Relaxed structures: Pt2Cu5Zn

One point defect at a time was put into Pt2Cu5Zn: Zn-on-Cu antisite (site 3 of 3); Zn vacancy; Zn-on-Pt antisite. The perfect cell has 32 atoms. Its lattice was held, and the atoms relaxed.

Pt2Cu5Zn (Pbam), relaxed in r2SCAN:
{"group": "Pbam", "cell": {"a": 5.253, "b": 10.501, "c": 3.678}, "sites": [["Cu", "2b", 0, 0, 0.5], ["Cu", "4g", 0.2408, 0.128, 0], ["Cu", "4h", 0.0075, 0.7514, 0.5], ["Pt", "4g", 0.2433, 0.3766, 0], ["Zn", "2d", 0, 0.5, 0.5]]}

A neutral Zn-on-Cu antisite (site 3 of 3) in Pt2Cu5Zn (Pbam), 32-atom cell, relaxed in r2SCAN:
32
Lattice="-5.2529 0 -3.6784 5.2529 0 -3.6784 0 -10.501 0" pbc="T T T"
Cu -0.009 -10.474 -5.518
Zn 2.612 -10.488 -5.518
Cu -0.035 -7.895 -5.518
Cu 2.586 -7.857 -5.518
Cu -2.616 -5.26 -5.518
Zn 0 -5.301 -5.518
Cu -2.611 -2.633 -5.518
Zn 0.03 -2.591 -5.518
Cu -3.988 -9.158 -3.685
Pt -1.35 -9.2 -3.674
Cu 1.265 -9.158 -3.672
Pt 3.903 -9.2 -3.683
Pt -3.968 -6.551 -3.685
Cu -1.356 -6.594 -3.671
Pt 1.285 -6.551 -3.672
Cu 3.897 -6.594 -3.686
Cu -3.874 -3.924 -3.686
Pt -1.265 -3.95 -3.694
Cu 1.379 -3.924 -3.671
Pt 3.988 -3.95 -3.663
Pt -3.917 -1.301 -3.673
Cu -1.285 -1.326 -3.662
Pt 1.336 -1.301 -3.684
Cu 3.968 -1.326 -3.695
Cu -0.001 -10.496 -1.839
Zn 2.619 -10.496 -1.839
Cu -0.037 -7.89 -1.839
Cu 2.595 -7.863 -1.839
Cu -2.618 -5.252 -1.839
Zn 0 -5.251 -1.839
Cu -2.572 -2.65 -1.839
Cu 0.035 -2.613 -1.839

A neutral Zn-on-Cu antisite (site 3 of 3) in Pt2Cu5Zn (Pbam), 32-atom cell, relaxed in PBEsol:
32
Lattice="-5.2308 0 -3.6593 5.2308 0 -3.6593 0 -10.4551 0" pbc="T T T"
Cu -0.007 -10.429 -5.489
Zn 2.602 -10.442 -5.489
Cu -0.03 -7.86 -5.489
Cu 2.581 -7.824 -5.489
Zn -0.001 -5.276 -5.489
Cu -2.606 -5.237 -5.489
Cu -2.604 -2.622 -5.489
Zn 0.025 -2.581 -5.489
Pt -1.338 -9.157 -3.655
Pt 3.893 -9.157 -3.664
Cu -3.965 -9.12 -3.665
Cu 1.265 -9.12 -3.653
Cu -1.346 -6.563 -3.652
Cu 3.885 -6.563 -3.666
Pt -3.947 -6.525 -3.666
Pt 1.284 -6.525 -3.653
Cu -3.865 -3.908 -3.666
Pt -1.267 -3.931 -3.673
Cu 1.366 -3.908 -3.652
Pt -3.904 -1.297 -3.655
Pt 1.327 -1.297 -3.663
Cu 3.948 -1.319 -3.676
Pt 3.964 -3.931 -3.645
Cu -1.283 -1.319 -3.642
Zn 2.61 -10.45 -1.83
Cu 0 -10.45 -1.83
Cu -0.031 -7.855 -1.83
Cu 2.589 -7.829 -1.83
Cu -2.609 -5.229 -1.83
Zn 0 -5.228 -1.83
Cu -2.567 -2.637 -1.83
Cu 0.03 -2.602 -1.83

A neutral Zn vacancy in Pt2Cu5Zn (Pbam), 32-atom cell, relaxed in r2SCAN:
{"group": "C2/m", "cell": {"a": 10.506, "b": 7.357, "c": 10.501, "beta": 90.0}, "sites": [["Cu", "2a", 0, 0, 0], ["Cu", "2b", 0, 0.5, 0], ["Cu", "4i", 0.0044, 0, 0.7458], ["Cu", "4i", 0.005, 0.5, 0.7499], ["Cu", "4i", 0.2452, 0.5, 0.2545], ["Cu", "4i", 0.2455, 0, 0.2534], ["Cu", "4i", 0.2471, 0, 0.4993], ["Cu", "8j", 0.1198, 0.2487, 0.129], ["Cu", "8j", 0.1287, 0.2476, 0.6257], ["Pt", "8j", 0.1202, 0.2479, 0.3784], ["Pt", "8j", 0.1287, 0.249, 0.8758], ["Zn", "2d", 0, 0.5, 0.5], ["Zn", "4i", 0.2491, 0.5, 0.0002]]}

A neutral Zn vacancy in Pt2Cu5Zn (Pbam), 32-atom cell, relaxed in PBEsol:
{"group": "C2/m", "cell": {"a": 10.462, "b": 7.319, "c": 10.455, "beta": 90.0}, "sites": [["Cu", "2a", 0, 0, 0], ["Cu", "2b", 0, 0.5, 0], ["Cu", "4i", 0.0047, 0.5, 0.7497], ["Cu", "4i", 0.0048, 0, 0.7461], ["Cu", "4i", 0.2445, 0.5, 0.2544], ["Cu", "4i", 0.2458, 0, 0.2533], ["Cu", "4i", 0.2477, 0, 0.4998], ["Cu", "8j", 0.12, 0.2487, 0.129], ["Cu", "8j", 0.1291, 0.2473, 0.6258], ["Pt", "8j", 0.1198, 0.2467, 0.3786], ["Pt", "8j", 0.1285, 0.249, 0.8756], ["Zn", "2d", 0, 0.5, 0.5], ["Zn", "4i", 0.2491, 0.5, 0.0003]]}

A neutral Zn-on-Pt antisite in Pt2Cu5Zn (Pbam), 32-atom cell, relaxed in r2SCAN:
32
Lattice="-5.2529 0 -3.6784 5.2529 0 -3.6784 0 -10.501 0" pbc="T T T"
Cu 0.002 -10.496 -5.516
Cu -0.016 -7.87 -5.531
Cu 2.594 -7.851 -5.518
Cu 2.601 -5.26 -5.531
Zn -0.011 -5.243 -5.503
Cu -2.598 -2.644 -5.523
Cu 0.027 -2.61 -5.515
Zn -2.62 0 -5.519
Cu -3.98 -9.153 -3.678
Pt -1.352 -9.187 -3.678
Cu 1.271 -9.159 -3.678
Pt 3.926 -9.188 -3.678
Zn -3.92 -6.6 -3.678
Cu -1.366 -6.592 -3.678
Cu 3.932 -6.584 -3.678
Pt 1.288 -6.547 -3.678
Pt -1.314 -3.956 -3.678
Pt 3.977 -3.97 -3.678
Cu -3.914 -3.945 -3.678
Cu 1.349 -3.904 -3.678
Pt -3.909 -1.305 -3.678
Cu -1.27 -1.339 -3.678
Pt 1.344 -1.295 -3.678
Cu 3.982 -1.342 -3.678
Zn -0.011 -5.243 -1.854
Cu 0.002 -10.496 -1.841
Cu -0.016 -7.87 -1.825
Cu 2.594 -7.851 -1.839
Cu 2.601 -5.26 -1.826
Cu -2.598 -2.644 -1.834
Cu 0.027 -2.61 -1.842
Zn -2.62 0 -1.838

A neutral Zn-on-Pt antisite in Pt2Cu5Zn (Pbam), 32-atom cell, relaxed in PBEsol:
32
Lattice="-5.2308 0 -3.6593 5.2308 0 -3.6593 0 -10.4551 0" pbc="T T T"
Cu 0.002 -10.451 -5.487
Cu -0.013 -7.836 -5.502
Cu 2.588 -7.818 -5.49
Zn -0.01 -5.221 -5.477
Cu 2.592 -5.236 -5.502
Cu -2.592 -2.632 -5.493
Cu 0.023 -2.6 -5.487
Zn -2.61 0 -5.49
Cu -3.958 -9.117 -3.659
Pt -1.34 -9.145 -3.659
Cu 1.27 -9.121 -3.659
Pt 3.913 -9.146 -3.659
Zn -3.9 -6.572 -3.659
Cu -1.353 -6.561 -3.659
Cu 3.917 -6.554 -3.659
Pt 1.287 -6.521 -3.659
Cu -3.901 -3.928 -3.659
Pt -1.311 -3.936 -3.659
Cu 1.339 -3.89 -3.659
Pt 3.954 -3.948 -3.659
Pt -3.898 -1.302 -3.659
Cu -1.27 -1.331 -3.659
Pt 1.333 -1.293 -3.659
Cu 3.96 -1.333 -3.659
Cu 0.002 -10.451 -1.831
Cu -0.013 -7.836 -1.816
Cu 2.588 -7.818 -1.829
Zn -0.01 -5.221 -1.842
Cu 2.592 -5.236 -1.817
Cu -2.592 -2.632 -1.825
Cu 0.023 -2.6 -1.832
Zn -2.61 0 -1.829
